Relaxed structures: Y2RuF2

Films of Y2RuF2 were cut with (100) or (101) faces. Each has the bulk's composition, and bare surfaces. Indices refer to the conventional cell of the ordered crystal (I4/mmm). The in-plane lattice was held at the bulk's, and all atoms relaxed.

The (100) surface of Y2RuF2 (I4/mmm), 12.2 Å film, relaxed in r2SCAN (VASP):
35
Lattice="13.0729 0 0 0 3.5256 0 0 0 23.451" pbc="T T F"
F 2.785 0 5.731
F 10.287 0 5.731
Y 1.681 1.763 6.466
Y 11.392 1.763 6.466
Ru 6.536 1.763 6.962
F 3.229 1.763 7.999
F 9.844 1.763 7.999
Ru 0 0 8.151
Y 4.909 0 8.237
Y 8.164 0 8.237
F 3.22 0 9.897
F 9.853 0 9.897
Y 1.656 1.763 9.978
Ru 6.536 1.763 10.036
Y 11.417 1.763 9.978
Ru 0 0 11.725
Y 4.887 0 11.725
Y 8.186 0 11.725
F 3.235 1.763 11.725
F 9.838 1.763 11.725
Ru 6.536 1.763 13.415
Y 1.656 1.763 13.473
Y 11.417 1.763 13.473
F 3.22 0 13.554
F 9.853 0 13.554
Y 4.909 0 15.214
Y 8.164 0 15.214
Ru 0 0 15.3
F 3.229 1.763 15.452
F 9.844 1.763 15.452
Ru 6.536 1.763 16.489
Y 1.681 1.763 16.985
Y 11.392 1.763 16.985
F 2.785 0 17.72
F 10.287 0 17.72

The (100) surface of Y2RuF2 (I4/mmm), 12.2 Å film, relaxed in PBEsol (GPAW):
35
Lattice="12.9961 0 0 0 3.4837 0 0 0 23.451" pbc="T T F"
F 2.581 0 5.563
F 10.415 0 5.563
Y 1.658 1.742 6.492
Y 11.338 1.742 6.492
Ru 6.498 1.742 7.046
F 3.231 1.742 7.958
F 9.765 1.742 7.958
Ru 0 0 8.201
Y 4.884 0 8.297
Y 8.112 0 8.297
F 3.198 0 9.896
F 9.798 0 9.896
Y 1.635 1.742 9.992
Y 11.361 1.742 9.992
Ru 6.498 1.742 10.068
Ru 0 0 11.725
Y 4.849 0 11.725
Y 8.148 0 11.725
F 3.216 1.742 11.725
F 9.78 1.742 11.725
Ru 6.498 1.742 13.382
Y 1.635 1.742 13.459
Y 11.361 1.742 13.459
F 3.198 0 13.555
F 9.798 0 13.555
Y 4.884 0 15.154
Y 8.112 0 15.154
Ru 0 0 15.25
F 3.231 1.742 15.493
F 9.765 1.742 15.493
Ru 6.498 1.742 16.405
Y 1.658 1.742 16.959
Y 11.338 1.742 16.959
F 2.581 0 17.888
F 10.415 0 17.888

The (101) surface of Y2RuF2 (I4/mmm), 13.5 Å film, relaxed in r2SCAN (VASP):
20
Lattice="3.5256 0 0 -1.7628 6.7699 0 0 0 25.601" pbc="T T F"
F 1.763 5.873 5.312
Y 0 6.537 6.493
F 0 4.725 7.844
Ru 0 1.206 8.196
Y 1.763 3.191 8.698
Y 0 6.709 9.998
F 1.763 5.039 10.052
Ru 0 1.907 11.137
F 0 5.441 11.927
Y 1.763 3.86 12.238
Y 1.763 0.678 13.363
F 1.763 5.868 13.674
Ru 0 2.631 14.464
F 0 6.269 15.549
Y 1.763 4.599 15.603
Y 1.763 1.347 16.903
Ru 0 3.332 17.405
F 1.763 6.584 17.757
Y 1.763 4.771 19.108
F 0 5.435 20.289

The (101) surface of Y2RuF2 (I4/mmm), 13.5 Å film, relaxed in PBEsol (GPAW):
20
Lattice="3.4837 0 0 -1.7418 6.7275 0 0 0 25.601" pbc="T T F"
F 1.742 5.961 5.293
Y 0 6.455 6.549
F 0 4.637 7.824
Ru 0 1.156 8.249
Y 1.742 3.139 8.769
Y 0 6.652 10.032
F 1.742 4.992 10.073
Ru 0 1.895 11.153
F 0 5.395 11.94
Y 1.742 3.834 12.25
Y 1.742 0.676 13.351
F 1.742 5.842 13.661
Ru 0 2.615 14.448
F 0 6.245 15.528
Y 1.742 4.585 15.569
Y 1.742 1.371 16.832
Ru 0 3.354 17.352
F 1.742 6.6 17.777
Y 1.742 4.782 19.052
F 0 5.276 20.308
